Relaxed structures: SnGe3

In SnGe3, every Sn atom was replaced by Si or Pb. Each began in the structure of SnGe3, and the atoms and the lattice relaxed within its symmetry.

SnGe3 (P-4m2), relaxed in LDA (GPAW):
{"group": "P-4m2", "cell": {"a": 4.128, "c": 5.86}, "sites": [["Ge", "1a", 0, 0, 0], ["Ge", "2g", 0, 0.5, 0.7671], ["Sn", "1c", 0.5, 0.5, 0.5]]}

SnGe3 (P-4m2), relaxed in mBEEF (VASP):
{"group": "P-4m2", "cell": {"a": 4.2, "c": 5.918}, "sites": [["Ge", "1a", 0, 0, 0], ["Ge", "2g", 0, 0.5, 0.7671], ["Sn", "1c", 0.5, 0.5, 0.5]]}

SiGe3 (P-4m2), relaxed in mBEEF (VASP):
{"group": "P-4m2", "cell": {"a": 3.948, "c": 5.595}, "sites": [["Ge", "1a", 0, 0, 0], ["Ge", "2g", 0, 0.5, 0.7485], ["Si", "1c", 0.5, 0.5, 0.5]]}

PbGe3 (P-4m2), relaxed in LDA (GPAW):
{"group": "P-4m2", "cell": {"a": 4.178, "c": 5.99}, "sites": [["Ge", "1a", 0, 0, 0], ["Ge", "2g", 0, 0.5, 0.7744], ["Pb", "1c", 0.5, 0.5, 0.5]]}

PbGe3 (P-4m2), relaxed in mBEEF (VASP):
{"group": "P-4m2", "cell": {"a": 4.231, "c": 6.062}, "sites": [["Ge", "1a", 0, 0, 0], ["Ge", "2g", 0, 0.5, 0.7715], ["Pb", "1c", 0.5, 0.5, 0.5]]}

PbGe3 (P-4m2), held on the lattice of SnGe3, relaxed in LDA (GPAW):
{"group": "P-4m2", "cell": {"a": 4.128, "c": 5.86}, "sites": [["Ge", "1a", 0, 0, 0], ["Ge", "2g", 0, 0.5, 0.7748], ["Pb", "1c", 0.5, 0.5, 0.5]]}

PbGe3 (P-4m2), held on the lattice of SnGe3, relaxed in mBEEF (VASP):
{"group": "P-4m2", "cell": {"a": 4.199, "c": 5.917}, "sites": [["Ge", "1a", 0, 0, 0], ["Ge", "2g", 0, 0.5, 0.7737], ["Pb", "1c", 0.5, 0.5, 0.5]]}
